Computed properties of TaNbCN (Imm2)

The starting structure is that of TaN (P-6m2), with 1/2 of the Ta replaced by Nb and 1/2 of the N replaced by C in one ordered arrangement.

VASP relaxed the cell in PBE, with PBE PAW potentials (C, N, Nb_sv, Ta_pv), a 520 eV cutoff, Gaussian smearing of 0.1 eV. A copy was also relaxed with the machine-learned potential PET-MAD-S 1.6.

Computing times, on virtual CPUs of a shared server
Method | k-points | One run
PBE (VASP) | 13×13×13 | 8.1 min on 2 CPUs
PET-MAD-S 1.6 | n/a | under 1 s on 1 CPU
One run is the wall time to compute the 8-atom cell from scratch, at fixed geometry with those k-points, plus any analysis of its bands, orbitals and charges, which differs between methods.

The density of states is a broadened average over interpolated bands, and can be 20% or more from the value at the Fermi level itself. The formation energy's elemental references include diamond-cubic C.

Property | PBE | PET-MAD-S 1.6
Formation energy (eV/atom) | −0.729 | −0.916
Volume per atom (Å³) | 11.24 | 11.21
Bulk modulus (GPa) | n/a | 259
Density of states at E_F (states/eV per atom) | 0.52 | n/a

It has no band gap in PBE, and the states at the Fermi level are mainly Nb d and Ta d.

At 0 K, PET-MAD-S 1.6 finds no imaginary vibration in a supercell of 32 atoms.

{"space_group": "Imm2 (No. 44)", "abc_angstrom": [3.006, 11.497, 5.205], "angles": [90, 90, 90], "sites": [["C", "2b", 0, 0.5, 0.3359], ["C", "2a", 0, 0, 0.331], ["N", "4d", 0, 0.2502, 0.3333], ["Nb", "4d", 0, 0.3766, 0.9995], ["Ta", "4d", 0, 0.1239, 0.0005]]}